CaHfIr2Al (I-4m2)

CaHfIr2Al was derived from CaZrIr2Al (I-4m2) by replacing Zr by Hf.

Structure relaxed by r2SCAN in a DFT program. Relaxed separately: the hybrid HSE06.

Computing times, on virtual CPUs of a shared AMD EPYC server
Method | k-points | One run
r2SCAN | 9×9×9 | 64 s on 1 CPU
HSE06 | 7×7×7 | 63 s on 4 CPUs
HSE12s | 7×7×7 | 56 s on 4 CPUs
One run is the wall time to compute the 5-atom cell from scratch, at fixed geometry with those k-points, plus any analysis of its bands, orbitals and charges, which differs between methods.

The plasma energy is the unscreened one, from the bands' slopes on the Fermi surface, which was sampled on a fine grid of its own, and not on the k-mesh. It is not the plasmon's energy, which is shifted by transitions between bands. Among metals that have been measured, Drude fits to optical data mostly come within 10% of such values for simple and noble metals. They are up to about 40% lower for transition metals and their compounds, and lower still for strongly correlated ones. The mean over directions is a root mean square. Spin-orbit coupling can matter with Hf and Ir: in tests on metals with 5d elements, it lowered the plasma energy by 5% typically and 17% at most. The resistivity is only the part that phonons cause in a perfect, ordered crystal, by the Boltzmann equation with harmonic phonons and no thermal expansion. In tests, half of 74 compounds measured 1.1 to 2 times r2SCAN's value, or 1.2 to 2.1 times PBEsol's, in part from their defects. A quarter measured more, carbides often several times as much, and a few about a third less than was computed. Spin-orbit coupling is left out, and can matter with Hf or Ir: in tests with Ta, W, Re, Ir and Pt, leaving it out put the resistivity 4 to 36% low. The mean over directions is the inverse of the mean conductivity, and is near a polycrystal's value. HSE06 tends to make a metal's bands too wide and its moments too large, so a GGA is often nearer to measurement.

The crystal is tetragonal (I-4m2). Its primitive cell in POSCAR format:
CaHfIr2Al
1.0
0 -4.1932 0
-4.1932 0 0
2.0966 -2.0966 -5.6781
Al Ca Hf Ir
1 1 1 2
Direct
0.75 0.75 0.5
0 0 0
0.25 0.25 0.5
0.3872 0.6128 0.2257
0.6128 0.3872 0.7743

At 0 K, r2SCAN finds no imaginary vibration in a supercell of 135 atoms.

Formation energy (eV/atom): r2SCAN gives −0.838, HSE06 gives −0.829
Volume per atom (Å³): r2SCAN gives 19.97, HSE06 gives 20.00
Resistivity from phonons at 300 K (mean over directions), in μΩ cm: r2SCAN gives 25.8
Drude plasma energy (mean over directions), in eV: r2SCAN gives 3.73

It has no band gap in r2SCAN. It has none in HSE06 or HSE12s either.